Crystal record: CrTaO4 (Cmcm)

CrTaO4 was modelled from CrVO4 (Cmcm) by replacing V by Ta.

How was it computed?
VASP relaxed the cell in PBE, with PBE PAW potentials (O, Cr_pv, Ta_pv), a 520 eV cutoff, Gaussian smearing of 0.1 eV. That geometry also served for r2SCAN (VASP). A copy was also relaxed with the machine-learned potential SevenNet-0.

Computing times, on virtual CPUs of a shared server
Method | k-points | Work | Runs | Total CPU time
PBE (VASP) | 7×7×5 | 5 cells of 12 atoms, relaxed | 41 | 6.1 h
r2SCAN (VASP) | 7×7×5 | 5 cells of 12 atoms, fixed geometry | 5 | 2.1 h
SevenNet-0 | n/a | 5 cells of 12 atoms, relaxed, some with phonons and elastic constants | 135 | 1.1 min
This crystal was computed as one of a series. A total includes any relaxation, mostly from another method's geometry, and further runs for band edges, spin states, other properties or references, whose cells and meshes can differ.

The spins were started parallel, and another order may lie lower.

Where are the atoms?
Orthorhombic, Cmcm (No. 63), with a = 5.755 Å, b = 8.817 Å, c = 6.153 Å
O 8g (0.230, 0.020, 1/4), 8f (0, 0.222, 0.518)
Ta 4c (0, 0.651, 1/4)
Cr 4a (0, 0, 0)

Ta has 4 O at 1.82 to 1.94 Å; Cr has 6 O at 1.96 to 2.04 Å.

What does the calculation predict?
Property | Method and value
Band gap (eV) | PBE gives 1.27, r2SCAN gives 2.29
Formation energy (eV/atom) | PBE gives −2.344
Spin moment per atom (μB) | PBE gives 0.50, r2SCAN gives 0.50
Volume per atom (Å³) | PBE gives 13.01, SevenNet-0 gives 13.28
Bulk modulus (GPa) | SevenNet-0 gives 89
Harmonic-mean electron mass (m_e) | PBE gives 0.881

In PBE the valence edge is mainly Cr d and O p; the conduction edge is mainly Cr d and Ta d.

What has been measured?
A sample of this composition has been made, with a cell that fits P42/mnm (quoted by Hiroi, 2015).

What is known of its stability?
At 0 K, SevenNet-0 finds no imaginary vibration in a supercell of 48 atoms.